Relaxed structures: K2SeBr6

A uniaxial stress strained K2SeBr6 along [110]. Positive strain is tensile. The atoms and the rest of the lattice relaxed, so that the only stress is the imposed one.

K2SeBr6 (Fm-3m), unstable to distortion according to a learned potential, relaxed in r2SCAN (VASP):
{"group": "Fm-3m", "cell": {"a": 10.491}, "sites": [["Br", "24e", 0, 0, 0.2458], ["K", "8c", 0.25, 0.25, 0.25], ["Se", "4a", 0, 0, 0]]}

K2SeBr6 (Fm-3m), unstable to distortion according to a learned potential, relaxed in LDA (CP2K):
{"group": "Fm-3m", "cell": {"a": 10.145}, "sites": [["Br", "24e", 0, 0, 0.2519], ["K", "8c", 0.25, 0.25, 0.25], ["Se", "4a", 0, 0, 0]]}

K2SeBr6 (Fm-3m), -1% uniaxial strain along [110], relaxed in r2SCAN (VASP):
{"group": "Immm", "cell": {"a": 7.344, "b": 7.423, "c": 10.538}, "sites": [["Br", "4i", 0, 0, 0.2448], ["Br", "8n", 0.2475, 0.2459, 0], ["K", "4j", 0, 0.5, 0.2495], ["Se", "2a", 0, 0, 0]]}

K2SeBr6 (Fm-3m), -1% uniaxial strain along [110], relaxed in PBE (VASP):
{"group": "Immm", "cell": {"a": 7.483, "b": 7.568, "c": 10.736}, "sites": [["Br", "4i", 0, 0, 0.2423], ["Br", "8n", 0.2451, 0.2432, 0], ["K", "4j", 0, 0.5, 0.2499], ["Se", "2a", 0, 0, 0]]}

K2SeBr6 (Fm-3m), -1% uniaxial strain along [110], relaxed in LDA (CP2K):
{"group": "Immm", "cell": {"a": 7.104, "b": 7.179, "c": 10.204}, "sites": [["Br", "4i", 0, 0, 0.2506], ["Br", "8n", 0.2466, 0.2478, 0.5], ["K", "4j", 0, 0.5, 0.2491], ["Se", "2a", 0, 0, 0]]}

K2SeBr6 (Fm-3m), -0.5% uniaxial strain along [110], relaxed in r2SCAN (VASP):
{"group": "Immm", "cell": {"a": 7.381, "b": 7.421, "c": 10.514}, "sites": [["Br", "4i", 0, 0, 0.2453], ["Br", "8n", 0.2467, 0.2458, 0], ["K", "4j", 0, 0.5, 0.2498], ["Se", "2a", 0, 0, 0]]}

K2SeBr6 (Fm-3m), -0.5% uniaxial strain along [110], relaxed in PBE (VASP):
{"group": "Immm", "cell": {"a": 7.521, "b": 7.563, "c": 10.713}, "sites": [["Br", "4i", 0, 0, 0.2427], ["Br", "8n", 0.2442, 0.2432, 0], ["K", "4j", 0, 0.5, 0.25], ["Se", "2a", 0, 0, 0]]}

K2SeBr6 (Fm-3m), -0.5% uniaxial strain along [110], relaxed in LDA (CP2K):
{"group": "Immm", "cell": {"a": 7.14, "b": 7.178, "c": 10.178}, "sites": [["Br", "4i", 0, 0, 0.2512], ["Br", "8n", 0.2473, 0.248, 0.5], ["K", "4j", 0, 0.5, 0.2496], ["Se", "2a", 0, 0, 0]]}

K2SeBr6 (Fm-3m), +0.5% uniaxial strain along [110], relaxed in r2SCAN (VASP):
{"group": "Immm", "cell": {"a": 7.416, "b": 7.456, "c": 10.463}, "sites": [["Br", "4i", 0, 0, 0.2464], ["Br", "8n", 0.2457, 0.2449, 0], ["K", "4j", 0, 0.5, 0.2498], ["Se", "2a", 0, 0, 0]]}

K2SeBr6 (Fm-3m), +0.5% uniaxial strain along [110], relaxed in PBE (VASP):
{"group": "Immm", "cell": {"a": 7.554, "b": 7.596, "c": 10.666}, "sites": [["Br", "4i", 0, 0, 0.2437], ["Br", "8n", 0.2433, 0.2423, 0], ["K", "4j", 0, 0.5, 0.25], ["Se", "2a", 0, 0, 0]]}

K2SeBr6 (Fm-3m), +0.5% uniaxial strain along [110], relaxed in LDA (CP2K):
{"group": "Immm", "cell": {"a": 7.175, "b": 7.212, "c": 10.12}, "sites": [["Br", "4i", 0, 0, 0.2525], ["Br", "8n", 0.2483, 0.249, 0.5], ["K", "4j", 0, 0.5, 0.2496], ["Se", "2a", 0, 0, 0]]}

K2SeBr6 (Fm-3m), +1% uniaxial strain along [110], relaxed in r2SCAN (VASP):
{"group": "Immm", "cell": {"a": 7.414, "b": 7.493, "c": 10.439}, "sites": [["Br", "4i", 0, 0, 0.2469], ["Br", "8n", 0.2457, 0.2439, 0], ["K", "4j", 0, 0.5, 0.2496], ["Se", "2a", 0, 0, 0]]}

K2SeBr6 (Fm-3m), +1% uniaxial strain along [110], relaxed in PBE (VASP):
{"group": "Immm", "cell": {"a": 7.55, "b": 7.634, "c": 10.642}, "sites": [["Br", "4i", 0, 0, 0.2442], ["Br", "8n", 0.2433, 0.2413, 0], ["K", "4j", 0, 0.5, 0.25], ["Se", "2a", 0, 0, 0]]}

K2SeBr6 (Fm-3m), +1% uniaxial strain along [110], other dimensions held, relaxed in r2SCAN (VASP):
{"group": "Immm", "cell": {"a": 7.418, "b": 7.493, "c": 10.491}, "sites": [["Br", "4i", 0, 0, 0.2459], ["Br", "8n", 0.2456, 0.244, 0], ["K", "4j", 0, 0.5, 0.2497], ["Se", "2a", 0, 0, 0]]}

K2SeBr6 (Fm-3m), +1% uniaxial strain along [110], other dimensions held, relaxed in PBE (VASP):
{"group": "Immm", "cell": {"a": 7.559, "b": 7.634, "c": 10.69}, "sites": [["Br", "4i", 0, 0, 0.2433], ["Br", "8n", 0.2431, 0.2413, 0], ["K", "4j", 0, 0.5, 0.2502], ["Se", "2a", 0, 0, 0]]}

K2SeBr6 (Fm-3m), +1% uniaxial strain along [110], other dimensions held, relaxed in LDA (CP2K):
{"group": "Immm", "cell": {"a": 7.176, "b": 7.248, "c": 10.148}, "sites": [["Br", "4i", 0, 0, 0.2521], ["Br", "8n", 0.2484, 0.2497, 0.5], ["K", "4j", 0, 0.5, 0.2492], ["Se", "2a", 0, 0, 0]]}
